Relaxed structures: Cu3Al

In Cu3Al, one Al atom in 8 was replaced by Mg, Ag or Bi. All runs used one cell of 32 atoms, in which the atoms and the lattice relaxed.

Cu3Al (Fm-3m), relaxed in HSE12s:
{"group": "Fm-3m", "cell": {"a": 5.861}, "sites": [["Al", "4b", 0, 0, 0.5], ["Cu", "4a", 0, 0, 0], ["Cu", "8c", 0.25, 0.25, 0.25]]}

Mg substituting for Al in Cu3Al (Fm-3m), 1 in 8, relaxed in r2SCAN:
{"group": "Fm-3m", "cell": {"a": 11.596}, "sites": [["Al", "4a", 0, 0, 0], ["Al", "24d", 0, 0.25, 0.25], ["Cu", "8c", 0.25, 0.25, 0.25], ["Cu", "24e", 0, 0, 0.2505], ["Cu", "32f", 0.1248, 0.1248, 0.1248], ["Cu", "32f", 0.1279, 0.1279, 0.3721], ["Mg", "4b", 0, 0, 0.5]]}

Mg substituting for Al in Cu3Al (Fm-3m), 1 in 8, relaxed in PBEsol:
{"group": "Fm-3m", "cell": {"a": 11.566}, "sites": [["Al", "4a", 0, 0, 0], ["Al", "24d", 0, 0.25, 0.25], ["Cu", "8c", 0.25, 0.25, 0.25], ["Cu", "24e", 0, 0, 0.2507], ["Cu", "32f", 0.1248, 0.1248, 0.1248], ["Cu", "32f", 0.1279, 0.1279, 0.3721], ["Mg", "4b", 0, 0, 0.5]]}

Mg substituting for Al in Cu3Al (Fm-3m), 1 in 8, relaxed in r2SCAN+SOC:
{"group": "Fm-3m", "cell": {"a": 11.596}, "sites": [["Al", "4a", 0, 0, 0], ["Al", "24d", 0, 0.25, 0.25], ["Cu", "8c", 0.25, 0.25, 0.25], ["Cu", "24e", 0, 0, 0.2505], ["Cu", "32f", 0.1249, 0.1249, 0.1249], ["Cu", "32f", 0.1279, 0.1279, 0.3721], ["Mg", "4b", 0, 0, 0.5]]}

Mg substituting for Al in Cu3Al (Fm-3m), 1 in 8, relaxed in HSE06:
{"group": "Fm-3m", "cell": {"a": 11.728}, "sites": [["Al", "4a", 0, 0, 0], ["Al", "24d", 0, 0.25, 0.25], ["Cu", "8c", 0.25, 0.25, 0.25], ["Cu", "24e", 0, 0, 0.2504], ["Cu", "32f", 0.1248, 0.1248, 0.1248], ["Cu", "32f", 0.1282, 0.1282, 0.3718], ["Mg", "4b", 0, 0, 0.5]]}

Ag substituting for Al in Cu3Al (Fm-3m), 1 in 8, relaxed in r2SCAN:
{"group": "Fm-3m", "cell": {"a": 11.602}, "sites": [["Ag", "4b", 0, 0, 0.5], ["Al", "4a", 0, 0, 0], ["Al", "24d", 0, 0.25, 0.25], ["Cu", "8c", 0.25, 0.25, 0.25], ["Cu", "24e", 0, 0, 0.2493], ["Cu", "32f", 0.1251, 0.1251, 0.1251], ["Cu", "32f", 0.1279, 0.1279, 0.3721]]}

Ag substituting for Al in Cu3Al (Fm-3m), 1 in 8, relaxed in PBEsol:
{"group": "Fm-3m", "cell": {"a": 11.569}, "sites": [["Ag", "4b", 0, 0, 0.5], ["Al", "4a", 0, 0, 0], ["Al", "24d", 0, 0.25, 0.25], ["Cu", "8c", 0.25, 0.25, 0.25], ["Cu", "24e", 0, 0, 0.2497], ["Cu", "32f", 0.1251, 0.1251, 0.1251], ["Cu", "32f", 0.1278, 0.1278, 0.3722]]}

Ag substituting for Al in Cu3Al (Fm-3m), 1 in 8, relaxed in r2SCAN+SOC:
{"group": "Fm-3m", "cell": {"a": 11.602}, "sites": [["Ag", "4b", 0, 0, 0.5], ["Al", "4a", 0, 0, 0], ["Al", "24d", 0, 0.25, 0.25], ["Cu", "8c", 0.25, 0.25, 0.25], ["Cu", "24e", 0, 0, 0.2493], ["Cu", "32f", 0.1251, 0.1251, 0.1251], ["Cu", "32f", 0.1279, 0.1279, 0.3721]]}

Ag substituting for Al in Cu3Al (Fm-3m), 1 in 8, relaxed in HSE06:
{"group": "Fm-3m", "cell": {"a": 11.734}, "sites": [["Ag", "4b", 0, 0, 0.5], ["Al", "4a", 0, 0, 0], ["Al", "24d", 0, 0.25, 0.25], ["Cu", "8c", 0.25, 0.25, 0.25], ["Cu", "24e", 0, 0, 0.2496], ["Cu", "32f", 0.125, 0.125, 0.125], ["Cu", "32f", 0.1281, 0.1281, 0.3719]]}

Bi substituting for Al in Cu3Al (Fm-3m), 1 in 8, relaxed in r2SCAN:
{"group": "Fm-3m", "cell": {"a": 11.706}, "sites": [["Al", "4a", 0, 0, 0], ["Al", "24d", 0, 0.25, 0.25], ["Bi", "4b", 0, 0, 0.5], ["Cu", "8c", 0.25, 0.25, 0.25], ["Cu", "24e", 0, 0, 0.2447], ["Cu", "32f", 0.1257, 0.1257, 0.1257], ["Cu", "32f", 0.1314, 0.1314, 0.3686]]}

Bi substituting for Al in Cu3Al (Fm-3m), 1 in 8, relaxed in PBEsol:
{"group": "Fm-3m", "cell": {"a": 11.673}, "sites": [["Al", "4a", 0, 0, 0], ["Al", "24d", 0, 0.25, 0.25], ["Bi", "4b", 0, 0, 0.5], ["Cu", "8c", 0.25, 0.25, 0.25], ["Cu", "24e", 0, 0, 0.2452], ["Cu", "32f", 0.1257, 0.1257, 0.1257], ["Cu", "32f", 0.1314, 0.1314, 0.3686]]}

Bi substituting for Al in Cu3Al (Fm-3m), 1 in 8, relaxed in r2SCAN+SOC:
{"group": "Fm-3m", "cell": {"a": 11.705}, "sites": [["Al", "4a", 0, 0, 0], ["Al", "24d", 0, 0.25, 0.25], ["Bi", "4b", 0, 0, 0.5], ["Cu", "8c", 0.25, 0.25, 0.25], ["Cu", "24e", 0, 0, 0.2444], ["Cu", "32f", 0.1258, 0.1258, 0.1258], ["Cu", "32f", 0.1313, 0.1313, 0.3687]]}

Bi substituting for Al in Cu3Al (Fm-3m), 1 in 8, relaxed in HSE06:
{"group": "Fm-3m", "cell": {"a": 11.831}, "sites": [["Al", "4a", 0, 0, 0], ["Al", "24d", 0, 0.25, 0.25], ["Bi", "4b", 0, 0, 0.5], ["Cu", "8c", 0.25, 0.25, 0.25], ["Cu", "24e", 0, 0, 0.2454], ["Cu", "32f", 0.1257, 0.1257, 0.1257], ["Cu", "32f", 0.1311, 0.1311, 0.3689]]}

Bi substituting for Al in Cu3Al (Fm-3m), 1 in 8, relaxed in HSE12s:
{"group": "Fm-3m", "cell": {"a": 11.865}, "sites": [["Al", "4a", 0, 0, 0], ["Al", "24d", 0, 0.25, 0.25], ["Bi", "4b", 0, 0, 0.5], ["Cu", "8c", 0.25, 0.25, 0.25], ["Cu", "24e", 0, 0, 0.2455], ["Cu", "32f", 0.1257, 0.1257, 0.1257], ["Cu", "32f", 0.131, 0.131, 0.369]]}
